Relaxed structures from a DFT study of C on O's site in La2O3 (P-3m1)

They can include metastable forms and reference structures, such as a clean host or a free molecule. Learned potentials proposed many of the starting structures, and made any amorphous part.

A periodic cell (CLa24O35, charge +2, net moment 2 μB), relaxed in HSE06:
60
Lattice="7.8705 0 -6.1266 -3.9353 6.8161 -6.1266 3.9353 6.8161 6.1266" pbc="T T T"
O 1.909 5.682 -8.295
O 5.903 5.679 -8.334
O 3.865 9.108 -8.259
La 3.902 4.641 -7.673
La 1.925 7.947 -7.661
La 5.841 7.946 -7.645
O 5.913 10.205 -6.267
O 5.983 3.437 -6.186
O 3.943 6.804 -6.204
O -0.056 6.883 -6.126
La 1.971 5.648 -4.678
La 3.903 2.271 -4.64
La -1.929 5.696 -4.58
La 5.967 5.678 -4.612
La -0.061 9.047 -4.65
La 3.937 9.036 -4.632
La 7.871 9.066 -4.601
La 5.819 12.478 -4.59
La 7.872 2.383 -4.52
O 1.968 7.945 -4.055
O 5.889 1.148 -3.999
O -0.011 4.506 -4.031
O 3.968 4.532 -4.044
O 5.918 7.937 -4.006
O -2.038 7.969 -3.962
O 3.879 11.325 -4.006
O 7.852 11.377 -4.031
O 8.034 4.66 -3.74
O 1.979 5.647 -2.26
O 0.02 2.276 -2.229
O 3.92 2.276 -2.23
O 5.874 5.679 -2.206
O 0.002 8.922 -2.242
O 3.942 9.05 -2.222
O 7.793 9.193 -2.201
O 1.962 12.44 -2.151
La 2.007 1.13 -1.588
La 0.011 4.541 -1.587
La 3.941 4.532 -1.6
La 1.997 7.888 -1.611
La 5.91 7.942 -1.524
La 9.748 8.261 -1.491
La 0.159 11.06 -1.474
La 3.934 11.301 -1.526
La 7.734 4.522 -1.375
O 10.855 6.262 -0.733
O 7.888 6.81 -0.171
O 5.866 3.507 -0.082
O 1.925 10.072 -0.098
C -0.008 0.027 -0.012
O 1.946 3.47 0.004
O 0.048 6.703 0.009
O 3.879 6.764 0.008
O 5.855 10.192 -0.008
La 1.966 5.68 1.268
La 3.92 9.031 1.5
La 5.796 5.624 1.565
O 5.906 7.898 2.122
O 3.802 4.532 2.299
O 1.919 7.848 2.283

A periodic cell (CLa24O35, charge +1, net moment 1 μB), relaxed in HSE06:
60
Lattice="7.8705 0 -6.1266 -3.9353 6.8161 -6.1266 3.9353 6.8161 6.1266" pbc="T T T"
O 1.943 5.693 -8.273
O 5.896 5.69 -8.338
O 3.867 9.11 -8.27
La 3.923 4.621 -7.657
La 1.906 7.966 -7.655
La 5.849 7.959 -7.656
O 3.974 6.81 -6.161
O 5.892 10.09 -6.195
O 6.043 3.474 -6.146
O -0.038 6.883 -6.141
La 1.975 5.671 -4.686
La 3.859 2.248 -4.618
La 7.843 2.373 -4.558
La -1.972 5.689 -4.621
La 5.974 5.662 -4.608
La 3.978 9.03 -4.633
La -0.061 9.065 -4.642
La 7.873 9.053 -4.575
La 5.866 12.49 -4.6
O -0.01 4.548 -4.051
O 1.968 7.967 -4.058
O 5.859 1.154 -3.975
O 3.964 4.522 -4.038
O 5.937 7.912 -3.956
O -2.049 7.97 -4.014
O 3.937 11.313 -4.011
O 7.849 11.344 -3.969
O 8.051 4.661 -3.739
O 0.024 2.341 -2.267
O 1.988 5.677 -2.273
O 3.882 2.268 -2.208
O 5.891 5.651 -2.203
O -0.005 8.951 -2.245
O 3.949 9.056 -2.211
O 2.03 12.432 -2.216
O 7.818 9.163 -2.144
La 1.941 1.099 -1.55
La 3.935 4.53 -1.597
La 0.015 4.579 -1.599
La 1.993 7.918 -1.611
La 5.913 7.923 -1.504
La 9.838 8.238 -1.462
La 0.178 11.155 -1.47
La 3.965 11.311 -1.541
La 7.762 4.517 -1.378
O 10.618 6.137 -0.866
O 5.891 3.494 -0.104
O 1.94 10.102 -0.061
O 1.943 3.505 -0.005
O 0.055 6.722 0.005
O 3.88 6.772 -0.027
O 7.732 6.78 -0.042
O 5.859 10.193 0.012
La 1.988 5.685 1.278
La 5.859 5.644 1.532
La 3.912 9.069 1.489
O 5.864 7.91 2.155
O 3.832 4.549 2.259
O 1.944 7.853 2.273
C 3.837 6.736 5.964

A periodic cell (CLa24O35, net moment 2 μB), relaxed in HSE06:
60
Lattice="7.8705 0 -6.1266 -3.9353 6.8161 -6.1266 3.9353 6.8161 6.1266" pbc="T T T"
O 1.945 5.671 -8.266
O 5.917 5.665 -8.277
O 3.947 9.108 -8.278
La 3.928 4.552 -7.636
La 5.908 7.945 -7.626
La 1.991 7.952 -7.641
O 5.906 3.405 -6.123
C -3.93 6.815 -6.127
O 0.011 6.83 -6.112
O 3.938 6.816 -6.136
O 1.974 10.217 -6.129
O 5.902 10.214 -6.124
La 3.975 2.274 -4.632
La 7.9 2.312 -4.578
La -1.931 5.676 -4.576
La 1.977 5.672 -4.614
La 5.908 5.691 -4.614
La 0.006 9.065 -4.617
La 3.928 9.081 -4.609
La 7.868 9.106 -4.621
La 5.857 12.462 -4.574
O 5.935 1.12 -3.96
O 0.014 4.537 -3.952
O 3.946 4.548 -3.969
O 7.87 4.566 -3.959
O 1.976 7.94 -3.955
O 5.905 7.959 -3.96
O -1.954 7.952 -3.908
O 3.895 11.341 -3.939
O 7.869 11.373 -3.937
O 0.009 2.258 -2.19
O 3.985 2.289 -2.194
O 1.975 5.67 -2.168
O 5.904 5.689 -2.171
O 9.833 5.68 -2.218
O 0.011 9.065 -2.169
O 3.932 9.083 -2.162
O 7.863 9.096 -2.173
O 1.945 12.511 -2.17
La 2.022 1.171 -1.554
La 9.81 7.957 -1.551
La -0.021 11.319 -1.552
La 0.012 4.524 -1.506
La 3.949 4.547 -1.52
La 7.875 4.563 -1.511
La 1.972 7.938 -1.513
La 5.9 7.959 -1.514
La 3.906 11.354 -1.497
O 1.979 3.413 -0.014
O 0.008 6.816 0
O 3.937 6.819 0.007
O 7.867 6.806 -0.01
O 1.977 10.224 -0.001
O 5.898 10.226 -0.003
La 1.972 5.69 1.499
La 5.889 5.681 1.514
La 3.949 9.081 1.508
O 3.932 4.524 2.147
O 5.933 7.961 2.136
O 1.961 7.967 2.152

A periodic cell (CLa24O35, charge -1, net moment 1 μB), relaxed in HSE06:
60
Lattice="7.8705 0 -6.1266 -3.9353 6.8161 -6.1266 3.9353 6.8161 6.1266" pbc="T T T"
O 1.973 5.683 -8.254
O 5.913 5.681 -8.252
O 3.943 9.095 -8.256
La 3.941 4.536 -7.625
La 1.965 7.964 -7.624
La 5.921 7.961 -7.625
O 1.969 3.413 -6.125
O 5.886 3.419 -6.114
C -3.927 6.819 -6.124
O 0.026 6.84 -6.11
O 3.942 6.821 -6.088
O 1.981 10.224 -6.128
O 5.917 10.203 -6.12
La 3.952 2.272 -4.6
La 7.871 2.267 -4.601
La -1.965 5.694 -4.6
La 1.975 5.691 -4.615
La 5.902 5.68 -4.615
La 0.002 9.084 -4.599
La 3.946 9.085 -4.616
La 7.876 9.095 -4.6
La 5.923 12.498 -4.601
O 3.935 4.547 -3.954
O 0.026 4.554 -3.962
O 7.862 4.561 -3.964
O 5.913 7.949 -3.953
O 1.978 7.96 -3.952
O 3.942 11.343 -3.962
O 5.89 1.143 -3.896
O -1.945 7.971 -3.895
O 7.885 11.34 -3.895
O 0.001 2.296 -2.228
O 3.945 2.297 -2.162
O 1.972 5.689 -2.171
O 5.906 5.679 -2.171
O 9.831 5.667 -2.229
O 0.024 9.08 -2.16
O 3.95 9.092 -2.173
O 7.859 9.084 -2.159
O 1.998 12.495 -2.229
La 1.964 1.141 -1.523
La 0.011 4.538 -1.524
La 3.935 4.553 -1.51
La 7.883 4.551 -1.523
La 5.909 7.949 -1.508
La 9.851 7.944 -1.523
La 1.983 7.959 -1.508
La 0.015 11.373 -1.523
La 3.937 11.364 -1.522
O 1.97 3.434 -0.013
O 0.012 6.82 0.002
O 3.94 6.822 -0.037
O 7.859 6.804 -0.007
O 2.001 10.216 -0.006
La 1.965 5.68 1.501
La 5.922 5.676 1.501
La 3.945 9.102 1.501
O 3.944 4.544 2.128
O 1.972 7.957 2.133
O 5.914 7.956 2.131

A periodic cell (CLa24O35, charge -2), relaxed in HSE06:
60
Lattice="7.8705 0 -6.1266 -3.9353 6.8161 -6.1266 3.9353 6.8161 6.1266" pbc="T T T"
O 1.989 5.683 -8.248
O 5.897 5.694 -8.245
O 3.933 9.073 -8.248
La 3.946 4.514 -7.622
La 1.941 7.962 -7.621
La 5.931 7.974 -7.622
O 5.867 3.427 -6.116
C -3.93 6.815 -6.124
O 0.043 6.845 -6.115
O 3.939 6.816 -6.068
O 1.975 10.22 -6.127
O 5.912 10.178 -6.122
La 7.861 2.202 -4.618
La 3.93 2.265 -4.59
La -2.016 5.727 -4.616
La 1.962 5.701 -4.62
La 5.893 5.659 -4.62
La 0.007 9.098 -4.589
La 3.962 9.084 -4.62
La 7.883 9.08 -4.589
La 5.975 12.516 -4.618
O 3.917 4.543 -3.954
O 0.029 4.564 -3.968
O 7.844 4.554 -3.968
O 5.918 7.93 -3.954
O 1.984 7.969 -3.952
O 3.945 11.327 -3.969
O 5.849 1.149 -3.881
O -1.92 7.994 -3.881
O 7.892 11.3 -3.879
O -0.014 2.329 -2.247
O 3.934 2.304 -2.161
O 9.801 5.637 -2.247
O 1.963 5.699 -2.175
O 5.894 5.661 -2.174
O 0.036 9.078 -2.16
O 3.962 9.087 -2.177
O 7.849 9.067 -2.158
O 2.03 12.482 -2.247
La 1.906 1.116 -1.512
La -0.003 4.55 -1.538
La 3.915 4.545 -1.509
La 7.873 4.531 -1.539
La 5.915 7.93 -1.507
La 9.893 7.905 -1.512
La 1.987 7.971 -1.506
La 0.019 11.427 -1.512
La 3.951 11.363 -1.538
O 3.937 6.818 -0.061
O 1.967 3.451 -0.014
O 0.007 6.816 -0.001
O 7.835 6.793 -0.007
O 2.014 10.201 -0.01
O 5.9 10.226 -0.003
La 1.949 5.659 1.494
La 5.939 5.671 1.494
La 3.931 9.118 1.493
O 3.947 4.56 2.117
O 1.98 7.937 2.121
O 5.89 7.95 2.119

A periodic cell (CLa24O35, charge +6), relaxed in DD-RSH-CAM:
60
Lattice="7.8705 0 -6.1266 -3.9353 6.8161 -6.1266 3.9353 6.8161 6.1266" pbc="T T T"
C 3.959 6.85 -11.401
O 2.036 5.725 -8.544
O 5.896 5.749 -8.544
O 3.944 9.08 -8.543
La 3.934 4.676 -7.485
La 5.855 7.916 -7.485
La 2.086 7.96 -7.484
O 2.263 3.546 -6.063
O 3.958 6.85 -6.129
O 7.668 7.034 -6.063
O 1.945 9.972 -6.062
O 5.916 3.61 -5.947
O 0.173 6.775 -5.947
O 5.786 10.168 -5.947
O 6.805 0.677 -5.274
O -2.811 7.472 -5.272
O 7.882 12.402 -5.269
La 7.914 2.822 -4.755
La -1.507 5.439 -4.755
La 5.469 12.291 -4.755
La 3.867 2.43 -4.614
La 7.833 8.981 -4.614
La 0.176 9.14 -4.614
La 2.075 5.699 -4.437
La 5.897 5.795 -4.438
La 3.904 9.058 -4.437
O 0.228 4.401 -3.821
O 3.992 4.609 -3.778
O 7.945 4.844 -3.821
O 2 7.942 -3.778
O 5.883 8.001 -3.78
O 3.703 11.306 -3.821
O 4.156 2.21 -2.256
O -0.159 9.001 -2.256
O 7.878 9.343 -2.258
O 1.986 5.692 -1.95
O 5.948 5.722 -1.952
O 3.941 9.139 -1.951
O -0.011 2.231 -1.895
O 9.943 5.723 -1.895
O 1.943 12.598 -1.893
La 2.128 1.262 -1.526
La 7.89 4.524 -1.518
La -0.024 4.61 -1.519
La 9.714 8.06 -1.527
La 0.034 11.232 -1.526
La 4.008 11.42 -1.52
La 4.01 4.551 -1.432
La 1.941 7.957 -1.433
La 5.925 8.045 -1.434
O 2.049 3.417 0.242
O 3.959 6.851 0.237
O 7.885 6.912 0.241
O 1.942 10.221 0.241
La 2.135 5.737 1.613
La 5.833 5.829 1.613
La 3.905 8.986 1.613
O 4.023 4.542 2.255
O 1.928 7.949 2.255
O 5.925 8.06 2.255

A periodic cell (CLa24O35, charge +5, net moment 1 μB), relaxed in DD-RSH-CAM:
60
Lattice="7.8705 0 -6.1266 -3.9353 6.8161 -6.1266 3.9353 6.8161 6.1266" pbc="T T T"
C 3.936 6.816 -11.808
O 2.027 5.697 -8.488
O 5.861 5.724 -8.487
O 3.917 9.03 -8.487
La 3.927 4.629 -7.444
La 2.043 7.916 -7.442
La 5.834 7.904 -7.447
O 3.936 6.816 -6.103
O 2.234 3.491 -6.04
O 7.665 7.004 -6.041
O 1.907 9.954 -6.04
O 5.899 3.586 -5.945
O 0.157 6.731 -5.944
O 5.751 10.132 -5.946
O 6.751 0.666 -5.369
O -2.797 7.454 -5.367
O 7.855 12.329 -5.366
La 7.892 2.689 -4.713
La -1.616 5.454 -4.713
La 5.531 12.306 -4.714
La 3.846 2.374 -4.606
La 7.827 8.959 -4.605
La 0.133 9.117 -4.606
La 2.023 5.674 -4.425
La 5.882 5.73 -4.425
La 3.903 9.046 -4.425
O 0.171 4.406 -3.829
O 3.952 4.562 -3.777
O 7.905 4.76 -3.828
O 1.976 7.929 -3.777
O 5.879 7.957 -3.778
O 3.731 11.282 -3.828
O 4.12 2.158 -2.246
O -0.19 8.985 -2.246
O 7.877 9.307 -2.247
O -0.034 2.237 -1.979
O 1.962 5.67 -1.956
O 5.915 5.682 -1.956
O 9.887 5.668 -1.977
O 3.928 9.1 -1.957
O 1.955 12.544 -1.979
La 2.056 1.201 -1.522
La 7.875 4.497 -1.509
La -0.043 4.565 -1.51
La 9.739 7.997 -1.523
La 0.012 11.252 -1.522
La 3.976 11.389 -1.509
La 3.974 4.511 -1.422
La 1.919 7.936 -1.422
La 5.913 8.005 -1.423
O 1.993 3.409 0.222
O 3.936 6.816 0.197
O 7.857 6.839 0.221
O 1.956 10.202 0.222
La 2.083 5.687 1.598
La 5.84 5.777 1.598
La 3.883 8.984 1.599
O 3.996 4.516 2.23
O 1.913 7.914 2.229
O 5.898 8.018 2.23

A periodic cell (CLa24O35, charge +4), relaxed in DD-RSH-CAM:
60
Lattice="7.8705 0 -6.1266 -3.9353 6.8161 -6.1266 3.9353 6.8161 6.1266" pbc="T T T"
O 1.958 5.686 -8.37
O 5.959 5.768 -8.356
O 3.915 9.168 -8.288
La 3.983 4.714 -7.71
La 2.053 7.926 -7.714
La 5.872 8.011 -7.688
O 5.956 3.496 -6.348
O 3.951 6.821 -6.285
O -0.022 6.717 -6.214
O 6.039 10.147 -6.225
La 1.929 5.587 -4.686
La 3.924 9.03 -4.708
La -0.019 9.116 -4.653
La 3.858 2.257 -4.594
La -1.852 5.653 -4.565
La 5.931 5.681 -4.618
La 7.856 9.125 -4.613
La 5.85 12.438 -4.605
La 7.919 2.486 -4.542
O 5.966 1.147 -4.141
O 3.946 4.505 -4.087
O 1.94 7.921 -4.149
O 5.916 7.913 -4.073
O -2.03 7.982 -4.114
O 3.902 11.353 -4.114
O 7.919 11.455 -4.088
O -0.026 4.331 -3.836
O 8.015 4.722 -3.752
O 1.984 5.663 -2.328
O 0.015 8.952 -2.305
O 3.908 9.049 -2.329
O 7.654 9.284 -2.264
O 4.032 2.251 -2.226
O 5.831 5.679 -2.231
O 2.027 12.407 -2.2
La 1.988 7.878 -1.696
La 3.905 4.524 -1.603
La 5.838 7.948 -1.623
La 3.997 11.276 -1.624
La 2.314 0.97 -1.491
La 0.035 4.679 -1.478
La 0.209 11.051 -1.467
La 7.668 4.559 -1.386
La 9.452 8.256 -1.406
O 10.715 6.218 -0.833
O 0.024 1.246 -0.695
O 7.797 6.951 -0.233
O 5.873 3.548 -0.099
O 0.152 6.677 -0.087
O 1.978 10.061 -0.102
O 1.949 3.631 -0.042
O 3.857 6.839 0.007
O 5.698 10.157 0.018
La 3.91 9.034 1.285
La 2.001 5.76 1.351
La 5.788 5.671 1.565
O 3.838 4.555 2.29
O 5.826 7.974 2.286
O 1.994 7.968 2.413
C 3.925 6.801 5.684

A periodic cell (CLa24O35, charge +3, net moment 1 μB), relaxed in DD-RSH-CAM:
60
Lattice="7.8705 0 -6.1266 -3.9353 6.8161 -6.1266 3.9353 6.8161 6.1266" pbc="T T T"
C 3.925 6.831 -12.021
O 3.967 9.079 -8.53
O 1.956 5.773 -8.391
O 5.864 5.788 -8.39
La 3.887 4.605 -7.652
La 2.043 7.968 -7.484
La 5.849 7.979 -7.407
O 3.916 6.918 -6.114
O 0.237 6.961 -6.096
O 7.735 6.965 -6.148
O 2.08 3.504 -6.026
O 1.921 10.042 -6.043
O 5.785 10.148 -6.035
O 5.977 3.579 -5.931
O -2.784 7.446 -5.455
O 6.766 0.662 -5.328
La 3.848 2.434 -4.735
La 7.939 2.697 -4.735
La 0.121 9.132 -4.653
La -2.016 5.37 -4.622
La 5.817 12.209 -4.645
La 1.937 5.717 -4.532
La 5.87 5.726 -4.511
La 7.85 8.992 -4.486
La 3.892 9.061 -4.431
O 0.005 4.514 -3.935
O 3.897 4.597 -3.908
O 7.92 4.801 -3.885
O 7.825 11.227 -3.858
O 1.964 7.958 -3.797
O 5.861 7.958 -3.804
O 3.868 11.301 -3.828
O 4.14 2.242 -2.375
O -0.195 9.015 -2.3
O 0.044 2.313 -2.053
O 5.876 5.646 -2.077
O 1.937 5.676 -2.068
O 9.907 5.668 -2.085
O 2.007 12.561 -2.055
O 3.907 9.114 -1.976
O 7.868 9.084 -1.989
La 2.116 1.201 -1.573
La 0.04 11.302 -1.559
La 3.937 4.544 -1.518
La -0.061 4.637 -1.548
La 7.898 4.579 -1.517
La 9.832 7.947 -1.502
La 3.969 11.409 -1.476
La 5.862 7.92 -1.421
La 1.88 7.962 -1.441
O 7.823 6.665 0.087
O 3.944 6.799 0.105
O 1.839 10.211 0.071
O 2.072 3.445 0.185
La 2.124 5.724 1.566
La 5.953 5.732 1.558
La 3.953 9.055 1.576
O 5.946 8.021 2.136
O 4.036 4.547 2.215
O 1.993 7.968 2.22

A periodic cell (CLa24O35, charge +2, net moment 2 μB), relaxed in DD-RSH-CAM:
60
Lattice="7.8705 0 -6.1266 -3.9353 6.8161 -6.1266 3.9353 6.8161 6.1266" pbc="T T T"
O 1.91 5.679 -8.303
O 5.904 5.681 -8.332
O 3.861 9.103 -8.261
La 3.9 4.641 -7.682
La 1.923 7.94 -7.67
La 5.842 7.951 -7.648
O 5.913 10.203 -6.269
O 5.986 3.429 -6.19
O 3.942 6.801 -6.206
O -0.057 6.888 -6.124
La 1.972 5.647 -4.672
La 3.904 2.272 -4.637
La -1.925 5.697 -4.568
La 5.964 5.678 -4.609
La -0.06 9.048 -4.642
La 3.937 9.032 -4.626
La 7.873 9.067 -4.592
La 5.817 12.476 -4.597
La 7.874 2.383 -4.511
O 1.969 7.945 -4.051
O 5.887 1.145 -3.998
O -0.011 4.508 -4.026
O 3.966 4.531 -4.041
O 5.919 7.937 -4.004
O -2.036 7.97 -3.956
O 3.88 11.323 -4.009
O 7.852 11.379 -4.029
O 8.027 4.656 -3.739
O 1.976 5.65 -2.259
O 0.023 2.279 -2.233
O 3.921 2.278 -2.233
O 5.867 5.679 -2.209
O 0.004 8.927 -2.241
O 3.943 9.049 -2.224
O 7.799 9.192 -2.2
O 1.966 12.441 -2.155
La 2.011 1.131 -1.596
La 0.011 4.539 -1.588
La 3.937 4.533 -1.604
La 1.997 7.889 -1.615
La 5.914 7.941 -1.53
La 9.754 8.26 -1.493
La 0.163 11.064 -1.473
La 3.936 11.302 -1.537
La 7.72 4.516 -1.377
O 10.858 6.262 -0.729
O 7.888 6.807 -0.175
O 5.866 3.511 -0.087
O 1.92 10.075 -0.103
C -0.006 0.027 -0.012
O 1.946 3.478 0.008
O 0.052 6.696 0.011
O 3.872 6.762 0.011
O 5.853 10.193 -0.009
La 1.964 5.68 1.271
La 3.92 9.034 1.503
La 5.793 5.624 1.571
O 5.907 7.9 2.123
O 3.805 4.533 2.302
O 1.921 7.853 2.284

A periodic cell (CLa24O35, charge +1, net moment 1 μB), relaxed in DD-RSH-CAM:
60
Lattice="7.8705 0 -6.1266 -3.9353 6.8161 -6.1266 3.9353 6.8161 6.1266" pbc="T T T"
O 1.943 5.692 -8.278
O 5.896 5.69 -8.336
O 3.865 9.107 -8.27
La 3.922 4.62 -7.662
La 1.904 7.963 -7.66
La 5.849 7.961 -7.659
O 3.974 6.808 -6.161
O 5.89 10.088 -6.195
O 6.047 3.471 -6.148
O -0.038 6.885 -6.141
La 1.975 5.671 -4.681
La 3.859 2.248 -4.615
La 7.843 2.373 -4.551
La -1.969 5.69 -4.612
La 5.973 5.662 -4.605
La 3.979 9.028 -4.628
La -0.06 9.065 -4.636
La 7.874 9.054 -4.57
La 5.866 12.489 -4.601
O 1.968 7.966 -4.055
O 5.857 1.152 -3.973
O -0.009 4.549 -4.048
O 3.963 4.521 -4.036
O 5.938 7.912 -3.955
O -2.047 7.971 -4.009
O 3.938 11.312 -4.013
O 7.849 11.345 -3.966
O 8.047 4.66 -3.737
O 0.025 2.341 -2.271
O 1.986 5.678 -2.274
O 3.884 2.27 -2.211
O 5.887 5.652 -2.205
O -0.005 8.953 -2.244
O 3.949 9.056 -2.213
O 2.031 12.432 -2.221
O 7.82 9.162 -2.144
La 1.945 1.1 -1.558
La 3.933 4.531 -1.602
La 0.016 4.578 -1.602
La 1.992 7.919 -1.615
La 5.914 7.923 -1.509
La 9.842 8.237 -1.466
La 0.179 11.158 -1.472
La 3.965 11.31 -1.549
La 7.753 4.513 -1.38
O 10.623 6.141 -0.862
O 5.89 3.496 -0.107
O 1.938 10.104 -0.064
O 1.944 3.509 -0.004
O 0.058 6.718 0.006
O 3.876 6.771 -0.026
O 7.728 6.778 -0.042
O 5.858 10.193 0.011
La 1.987 5.686 1.281
La 5.859 5.644 1.535
La 3.913 9.071 1.491
O 5.865 7.911 2.155
O 3.832 4.549 2.26
O 1.945 7.855 2.273
C 3.842 6.738 5.967

A periodic cell (CLa24O35, net moment 2 μB), relaxed in DD-RSH-CAM:
60
Lattice="7.8705 0 -6.1266 -3.9353 6.8161 -6.1266 3.9353 6.8161 6.1266" pbc="T T T"
O 1.943 5.672 -8.264
O 5.921 5.663 -8.273
O 3.95 9.11 -8.276
La 3.927 4.551 -7.64
La 5.91 7.942 -7.627
La 1.992 7.954 -7.646
O 5.905 3.4 -6.124
C -3.931 6.815 -6.127
O 0.008 6.832 -6.109
O 3.939 6.817 -6.135
O 1.973 10.219 -6.128
O 5.903 10.219 -6.121
La 3.98 2.274 -4.626
La 7.902 2.314 -4.562
La -1.922 5.674 -4.558
La 1.981 5.67 -4.608
La 5.908 5.693 -4.609
La 0.003 9.061 -4.612
La 3.924 9.082 -4.604
La 7.865 9.113 -4.617
La 5.856 12.461 -4.563
O 5.936 1.121 -3.952
O 3.949 4.547 -3.966
O 7.869 4.567 -3.957
O 1.974 7.938 -3.952
O 5.902 7.961 -3.959
O 0.021 4.536 -3.946
O -1.953 7.951 -3.894
O 3.894 11.34 -3.934
O 7.873 11.375 -3.929
O 0.006 2.256 -2.199
O 3.986 2.291 -2.197
O 1.978 5.668 -2.169
O 5.904 5.692 -2.174
O 9.832 5.68 -2.234
O 0.011 9.064 -2.171
O 3.93 9.083 -2.165
O 7.857 9.096 -2.179
O 1.943 12.51 -2.177
La 2.023 1.171 -1.565
La 9.801 7.959 -1.569
La -0.023 11.317 -1.567
La 0.015 4.518 -1.511
La 3.953 4.547 -1.525
La 7.877 4.568 -1.516
La 1.971 7.937 -1.518
La 5.896 7.961 -1.52
La 3.901 11.354 -1.502
O 1.978 3.409 -0.013
O 0.007 6.816 0
O 3.938 6.817 0.007
O 7.871 6.803 -0.015
O 1.977 10.23 -0.001
O 5.901 10.226 -0.003
La 1.969 5.692 1.499
La 5.888 5.678 1.519
La 3.951 9.082 1.512
O 3.93 4.522 2.145
O 1.957 7.969 2.148
O 5.936 7.96 2.135

A periodic cell (CLa24O35, charge -1, net moment 1 μB), relaxed in DD-RSH-CAM:
60
Lattice="7.8705 0 -6.1266 -3.9353 6.8161 -6.1266 3.9353 6.8161 6.1266" pbc="T T T"
O 1.971 5.683 -8.253
O 5.914 5.68 -8.251
O 3.943 9.096 -8.255
La 3.94 4.536 -7.628
La 1.965 7.965 -7.627
La 5.922 7.96 -7.628
O 1.969 3.413 -6.125
O 5.885 3.42 -6.113
C -3.927 6.819 -6.124
O 0.028 6.841 -6.11
O 3.942 6.821 -6.087
O 1.981 10.224 -6.128
O 5.916 10.201 -6.119
La 3.954 2.272 -4.595
La 7.871 2.27 -4.592
La -1.963 5.693 -4.591
La 1.976 5.691 -4.609
La 5.902 5.681 -4.61
La 0.002 9.083 -4.593
La 3.945 9.085 -4.611
La 7.875 9.097 -4.595
La 5.921 12.496 -4.592
O 3.936 4.547 -3.952
O 0.028 4.553 -3.961
O 7.862 4.564 -3.962
O 5.912 7.949 -3.951
O 1.978 7.959 -3.95
O 3.94 11.342 -3.96
O 5.89 1.144 -3.89
O -1.945 7.971 -3.89
O 7.885 11.34 -3.889
O 0.001 2.296 -2.234
O 3.948 2.298 -2.164
O 1.972 5.689 -2.173
O 5.906 5.68 -2.173
O 9.831 5.667 -2.235
O 0.024 9.077 -2.162
O 3.949 9.092 -2.175
O 7.857 9.085 -2.161
O 1.998 12.495 -2.235
La 1.966 1.143 -1.532
La 0.012 4.537 -1.529
La 3.936 4.554 -1.515
La 7.884 4.553 -1.528
La 5.908 7.949 -1.513
La 9.849 7.945 -1.532
La 1.984 7.958 -1.513
La 0.015 11.37 -1.532
La 3.935 11.364 -1.527
O 1.97 3.435 -0.013
O 0.012 6.82 0.002
O 3.94 6.822 -0.038
O 7.858 6.804 -0.007
O 2.002 10.214 -0.007
La 1.965 5.681 1.504
La 5.922 5.675 1.504
La 3.946 9.102 1.503
O 3.943 4.543 2.127
O 1.972 7.958 2.132
O 5.916 7.956 2.13

A periodic cell (CLa24O35, charge -2), relaxed in DD-RSH-CAM:
60
Lattice="7.8705 0 -6.1266 -3.9353 6.8161 -6.1266 3.9353 6.8161 6.1266" pbc="T T T"
O 1.988 5.683 -8.246
O 5.898 5.693 -8.243
O 3.934 9.073 -8.247
La 3.946 4.514 -7.624
La 1.941 7.963 -7.623
La 5.932 7.974 -7.624
O 5.865 3.429 -6.116
C -3.93 6.815 -6.124
O 0.046 6.846 -6.114
O 3.938 6.816 -6.066
O 1.975 10.22 -6.127
O 5.911 10.175 -6.121
La 7.86 2.203 -4.609
La 3.931 2.265 -4.584
La -2.015 5.727 -4.607
La 1.963 5.701 -4.615
La 5.892 5.659 -4.615
La 0.007 9.097 -4.583
La 3.961 9.083 -4.615
La 7.882 9.08 -4.583
La 5.974 12.516 -4.608
O 3.917 4.544 -3.953
O 0.033 4.563 -3.966
O 7.844 4.558 -3.966
O 5.917 7.93 -3.952
O 3.942 11.325 -3.967
O 5.848 1.149 -3.874
O -1.919 7.995 -3.874
O 1.984 7.969 -3.95
O 7.892 11.299 -3.873
O -0.014 2.33 -2.254
O 9.8 5.637 -2.253
O 2.031 12.482 -2.254
O 3.937 2.307 -2.163
O 1.963 5.699 -2.177
O 5.894 5.661 -2.176
O 0.036 9.074 -2.162
O 3.962 9.087 -2.179
O 7.845 9.069 -2.16
La 1.907 1.117 -1.521
La -0.002 4.549 -1.544
La 3.915 4.546 -1.514
La 7.873 4.532 -1.545
La 5.915 7.93 -1.512
La 9.892 7.906 -1.521
La 1.988 7.97 -1.511
La 0.019 11.426 -1.521
La 3.95 11.363 -1.544
O 3.937 6.819 -0.063
O 1.968 3.454 -0.015
O 0.007 6.816 -0.002
O 7.833 6.793 -0.008
O 2.015 10.199 -0.011
O 5.9 10.226 -0.003
La 1.948 5.659 1.496
La 5.939 5.671 1.496
La 3.932 9.118 1.495
O 3.946 4.559 2.115
O 1.98 7.938 2.119
O 5.891 7.95 2.117
